Crystal record: AuCuHgSnS4 (I-4)

This crystal was modelled from AgCuHgSiS4 (I-4) by replacing Ag by Au, then replacing Si by Sn.

How was it computed?
Structure relaxed by r2SCAN in our DFT code. Relaxed separately: the hybrid HSE06 (our DFT code), PBEsol (our DFT code) and the hybrid HISS+SOC (our DFT code).

Computing times, on virtual CPUs of a shared AMD EPYC server
Method | k-points | One run
r2SCAN (our DFT code) | 7×7×7 | 96 s on 1 CPU
r2SCAN (GPAW) | 7×7×7 | not given
PBEsol (our DFT code) | 7×7×7 | 62 s on 1 CPU
OFR2 (VASP) | 7×7×7 | not given
rSCAN (GPAW) | 7×7×7 | not given
HSE06 (our DFT code) | 3×3×3 | 58 s on 1 CPU
HISS+SOC (our DFT code) | 3×3×3 | 4.2 min on 2 CPUs
One run is the wall time to compute the 8-atom cell from scratch, at fixed geometry with those k-points, plus any analysis of its bands, orbitals and charges, which differs between methods. Semilocal runs correct the energies, forces and stresses of HSE06 (our DFT code) and HISS+SOC (our DFT code) for a coarse k-mesh, and a single run's time leaves them out.

A machine-learned potential finds that this structure, once disturbed, distorts and gains at least 13 meV per atom. The formation energy's elemental references include the S8 molecule. HISS is a doubly range-separated hybrid on PBE, with exact exchange only at middle range. The HSE06 k-mesh is coarse, which can put its gap about 0.1 eV off.

Where are the atoms?
{"space_group": "I-4 (No. 82)", "abc_angstrom": [5.728, 5.728, 11.08], "angles": [90, 90, 90], "sites": [["Sn", "2c", 0, 0.5, 0.25], ["S", "8g", 0.2228, 0.2442, 0.3844], ["Cu", "2b", 0, 0, 0.5], ["Au", "2a", 0, 0, 0], ["Hg", "2d", 0.5, 0, 0.25]]}

Cu has 4 S at 2.29 Å; Sn has 4 S at 2.45 Å; Hg has 4 S at 2.59 Å.

What does the calculation predict?
Band gap (eV): r2SCAN gives 0.00, HSE06 gives 0.42, PBEsol gives 0.00, HISS+SOC gives 0.86
Formation energy (eV/atom): r2SCAN gives −0.283, HSE06 gives −0.279, PBEsol gives −0.235
Volume per atom (Å³): r2SCAN gives 22.72, HSE06 gives 22.85, PBEsol gives 22.18, HISS+SOC gives 22.37
Harmonic-mean electron mass (m_e): HSE06 gives 0.066, HISS+SOC gives 0.118
Harmonic-mean hole mass (m_e): HSE06 gives 0.20, HISS+SOC gives 0.32
Highest TO phonon at Γ (cm⁻¹): r2SCAN gives 326, PBEsol gives 320

It has no band gap in r2SCAN.

What is known of its stability?
At 0 K, r2SCAN finds it unstable, with imaginary vibration at the zone centre (down to 38i cm⁻¹).